Crystal record: TiMoGe (I4/mmm)

This crystal was built from TiVGe (I4/mmm) by replacing V by Mo.

Method
Our DFT code relaxed the cell in r2SCAN, with our DFT code's soft PAW datasets, plane waves to 500 eV, Gaussian smearing of 0.1 eV. A copy was also relaxed with PBEsol (our DFT code).

Computing times, on virtual CPUs of a shared AMD EPYC server
Method | k-points | One run
r2SCAN (our DFT code) | 10×10×10 | 78 s on 1 CPU
PBEsol (our DFT code) | 10×10×10 | 29 s on 1 CPU
r2SCAN+SOC (our DFT code) | 10×10×10 | 75 s on 2 CPUs
r2SCAN-L (VASP) | 10×10×10 | not given
HSE06 (our DFT code) | 8×8×8 | 73 s on 6 CPUs
HSE12+SOC (our DFT code) | 8×8×8 | 3.5 min on 16 CPUs
One run is the wall time to compute the 6-atom cell from scratch, at fixed geometry with those k-points, plus any analysis of its bands, orbitals and charges, which differs between methods.

A machine-learned potential finds that this structure, once disturbed, distorts and gains at least 9 meV per atom. The plasma energy is the unscreened one, from the bands' slopes on the Fermi surface, which was sampled on a fine grid of its own, and not on the k-mesh. It is not the plasmon's energy, which is shifted by transitions between bands. Among metals that have been measured, Drude fits to optical data mostly come within 10% of such values for simple and noble metals. They are up to about 40% lower for transition metals and their compounds, and lower still for strongly correlated ones. The mean over directions is a root mean square. The product ρλ of resistivity and mean free path follows from the Fermi surface alone, which was sampled on a fine grid of its own, and not on the k-mesh. It assumes one mean free path λ for all electrons, and gives neither ρ nor λ by itself. The smaller it is, the less resistivity a thin film's or wire's surfaces add. As a guide to real films it is rough: among metals that have been measured, fits to resistivity against thickness match it for some, and are larger for most, at times tenfold. The mean over directions is a harmonic one.

Structure
The crystal is tetragonal (I4/mmm). Its primitive cell in extended XYZ format, in Å:
6
Lattice="-3.738 0 0 0 3.738 0 1.869 -1.869 -6.8884" pbc="T T T"
Ti -1.869 1.869 -4.575
Ti 0 0 -2.313
Mo 0 1.869 0
Mo -1.869 0 0
Ge -1.869 1.869 -1.969
Ge 0 0 -4.919

Properties
Method | Formation energy (eV/atom) | Volume per atom (Å³) | Drude plasma energy (mean over directions), in eV | Resistivity times mean free path, ρλ (mean over directions), in 10⁻¹⁶ Ω m²
r2SCAN | −0.460 | 16.04 | 4.24 | 12.8
PBEsol | −0.473 | 15.70 | 4.34 | 11.9

It has no band gap in r2SCAN, and the states at the Fermi level are mainly Ti d and Mo d. It has none in HSE06 or HSE12+SOC either.

Stability
At 0 K, PBEsol finds it unstable against strain.